Relaxed structures: KNbO3

In KNbO3, every K atom was replaced by Li or Na. Each began in the structure of KNbO3, and the atoms and the lattice relaxed within its symmetry.

LiNbO3 (R3m), unstable to distortion according to a learned potential, relaxed in PBE (VASP):
{"group": "R3m", "cell": {"a": 5.554, "c": 7.121}, "sites": [["Li", "3a", 0, 0, 0.0919], ["Nb", "3a", 0, 0, 0.4845], ["O", "9b", 0.0117, 0.5058, 0.939]]}
